Crystal record: Ti2I3Br3 (Pm)

Ti2I3Br3 was modelled from Zr2I3Br3 (Pm; itself made from MoBr3 by substitution) by replacing Zr by Ti.

How was it computed?
PBE+D3(BJ): plane-wave DFT (VASP), gave the structure

Computing times, on virtual CPUs of a shared server
Method | k-points | One run
PBE+D3(BJ) (VASP) | 6×6×6 | 3.8 min on 6 CPUs
One run is the wall time to compute the 8-atom cell from scratch, at fixed geometry with those k-points, plus any analysis of its bands, orbitals and charges, which differs between methods.

The density of states is a broadened average over interpolated bands, and can be 20% or more from the value at the Fermi level itself. The orbitals' densities at the program's own Fermi level add up to more than the PBE+D3(BJ) density of states. Two such values in three are over 10% too low, and some by half. PBE+D3(BJ) often misses the gap of magnetic compounds like this one. The formation energy's elemental references include the Br2 molecule and the I2 molecule. The spins were started parallel, and another order may lie lower.

Where are the atoms?
data_Ti2I3Br3
_symmetry_space_group_name_H-M 'Pm'
_symmetry_Int_Tables_number 6
_cell_length_a 6.654
_cell_length_b 6.078
_cell_length_c 6.916
_cell_angle_alpha 90
_cell_angle_beta 117.86
_cell_angle_gamma 90
loop_
_atom_site_label
_atom_site_fract_x
_atom_site_fract_y
_atom_site_fract_z
Br1 0.6854 0 0.9933
Br2 0.3005 0.5 0.9854
Br3 0.0185 0 0.7025
Ti1 0.0013 0.241 0.9994
I1 0.3448 0 0.3236
I2 0.667 0.5 0.6759
I3 0.9812 0.5 0.3205

What does the calculation predict?
Property | PBE+D3(BJ)
Formation energy (eV/atom) | −1.272
Spin moment per atom (μB) | 0.04
Volume per atom (Å³) | 30.91
Density of states at E_F (states/eV per atom) | 0.63

It has no band gap in PBE+D3(BJ), and the states at the Fermi level are mainly Ti d.